Relaxed structures: MoSSe

In MoSSe, one S atom in 8 was replaced by P, Cl or Sb. All runs used one cell of 24 atoms, in which the atoms and the lattice relaxed.

P substituting for S in MoSSe (P-6m2), 1 in 8, relaxed in PBE+D3(BJ) (GPAW):
{"group": "P3m1", "cell": {"a": 6.445, "c": 12.145}, "sites": [["Mo", "1a", 0, 0, 0.4982], ["Mo", "1b", "1/3", "2/3", 0.0032], ["Mo", "3d", 0.3337, 0.1668, 0.0022], ["Mo", "3d", 0.5002, 0.0004, 0.4972], ["P", "1a", 0, 0, 0.1304], ["S", "1a", 0, 0, 0.8761], ["S", "3d", 0.003, 0.5015, 0.8758], ["S", "3d", 0.5005, 0.0009, 0.1282], ["Se", "1b", "1/3", "2/3", 0.3588], ["Se", "1b", "1/3", "2/3", 0.6365], ["Se", "3d", 0.331, 0.1655, 0.3584], ["Se", "3d", 0.3339, 0.167, 0.6371]]}

Sb substituting for S in MoSSe (P-6m2), 1 in 8, relaxed in PBE+D3(BJ) (GPAW):
{"group": "P3m1", "cell": {"a": 6.476, "c": 12.312}, "sites": [["Mo", "1a", 0, 0, 0.501], ["Mo", "1b", "1/3", "2/3", 0.9977], ["Mo", "3d", 0.0006, 0.5003, 0.5007], ["Mo", "3d", 0.3405, 0.1703, 0.9952], ["S", "1a", 0, 0, 0.8766], ["S", "3d", 0.0042, 0.5021, 0.8712], ["S", "3d", 0.5005, 0.0011, 0.1208], ["Sb", "1a", 0, 0, 0.1521], ["Se", "1b", "1/3", "2/3", 0.3632], ["Se", "1b", "1/3", "2/3", 0.638], ["Se", "3d", 0.3329, 0.1665, 0.3644], ["Se", "3d", 0.3334, 0.1667, 0.6381]]}
